Monoclinic Na2InNiF8 from first principles

This crystal was derived from Ag2InNiF8 (P2/m) by replacing Ag by Na.

How was it computed?
Structure relaxed by rev-vdW-DF2 in the program VASP. Also run on that structure: the hybrid HSE06 (VASP) and r2SCAN+rVV10 (VASP).

Computing times, on virtual CPUs of a shared Intel Xeon server
Method | k-points | One run
rev-vdW-DF2 (VASP) | 6×5×6 | 3.4 min on 16 CPUs
r2SCAN+rVV10 (VASP) | 6×5×6 | 7.2 min on 12 CPUs
MS1 (VASP) | 6×5×6 | 13 min on 8 CPUs
HSE06 (VASP) | 3×3×3 | 6.4 min on 16 CPUs
One run is the wall time to compute the 12-atom cell from scratch, at fixed geometry with those k-points, plus any analysis of its bands, orbitals and charges, which differs between methods.

The relaxed crystal lies within 0.1 Å of the higher symmetry Cmmm. In a test of crystals so near a higher symmetry, about one in twenty had stopped over 1 meV per atom short of its minimum. The spins were started parallel, and another order may lie lower.

What does the calculation predict?
Method | Band gap (eV) | Formation energy (eV/atom) | Spin moment per atom (μB) | Volume per atom (Å³)
rev-vdW-DF2 | 0.60 | −2.391 | 0.08 | 13.37
HSE06 | 3.26 | n/a | 0.08 | n/a
r2SCAN+rVV10 | 1.11 | n/a | 0.08 | n/a

In rev-vdW-DF2 the valence edge is mainly Ni d and F p; the conduction edge is mainly Ni d and F p. The Bethe-Salpeter method HSE06+BSE in the program VASP has no result, as its attraction between an electron and a hole came out nearly as large as the gap, or larger. PBEsol+DMFT in the program w2dynamics has no result, as its moments came out too far above those with which the cell was relaxed.

Where are the atoms?
The crystal is monoclinic (P2/m). Its primitive cell in extended XYZ format, in Å:
12
Lattice="4.984 0 0.122 0 6.467 0 -0.2855 0 4.9716" pbc="T T T"
F 1.125 0 1.239
F 3.573 0 3.854
F 0.966 3.234 1.065
F 3.733 3.234 4.029
F 1.411 1.486 3.426
F 3.288 4.981 1.668
F 3.288 1.486 1.668
F 1.411 4.981 3.426
Ni 2.349 0 2.547
Na 0 1.544 0
Na 0 4.923 0
In 2.349 3.234 2.547